Tetragonal Ba4Ti3Se10 from first principles

Ba4Ti3Se10 was built from Ba4Zr3S10 (I4/mmm) by replacing S by Se, then replacing Zr by Ti.

r2SCAN: meta-GGA DFT, gave the structure
HSE06: hybrid DFT, relaxed for itself
PBEsol: plane-wave DFT, relaxed for itself
SevenNet-l3i5: machine-learned potential, relaxed for itself

Computing times, on virtual CPUs of a shared AMD EPYC server
Method | k-points | One run
r2SCAN | 6×6×6 | 2.2 min on 2 CPUs
PBEsol | 6×6×6 | 2.5 min on 1 CPU
HSE06 | 6×6×6 | 2.1 min on 16 CPUs
SevenNet-l3i5 | n/a | under 1 s on 1 CPU
One run is the wall time to compute the 17-atom cell from scratch, at fixed geometry with those k-points, plus any analysis of its bands, orbitals and charges, which differs between methods.

A machine-learned potential finds that this structure, once disturbed, distorts and gains at least 9 meV per atom. HSE06 tends to make a metal's bands too wide and its moments too large, so a GGA is often nearer to measurement. The density of states is a broadened average over interpolated bands, and can be 20% or more from the value at the Fermi level itself.

data_Ba4Ti3Se10
_symmetry_space_group_name_H-M 'I4/mmm'
_symmetry_Int_Tables_number 139
_cell_length_a 5.025
_cell_length_b 5.025
_cell_length_c 36.64
_cell_angle_alpha 90
_cell_angle_beta 90
_cell_angle_gamma 90
loop_
_atom_site_label
_atom_site_fract_x
_atom_site_fract_y
_atom_site_fract_z
Se1 0 0.5 0
Se2 0 0 0.0697
Se3 0 0 0.2116
Se4 0 0.5 0.1381
Ti1 0 0 0
Ti2 0 0 0.1431
Ba1 0 0 0.3009
Ba2 0 0 0.4327

Formation energy (eV/atom): r2SCAN gives −1.778, HSE06 gives −1.696, PBEsol gives −1.556, SevenNet-l3i5 gives −1.542
Volume per atom (Å³): r2SCAN gives 27.21, HSE06 gives 26.91, PBEsol gives 26.09, SevenNet-l3i5 gives 27.74
Density of states within 0.4 eV of E_F (states/eV per atom): r2SCAN gives 0.24, HSE06 gives 0.12, PBEsol gives 0.29

It has no band gap in r2SCAN, and the states at the Fermi level are mainly Se p. It has none in HSE06 either.

At 0 K, SevenNet-l3i5 finds it unstable, with imaginary vibration at the zone centre (down to 50i cm⁻¹).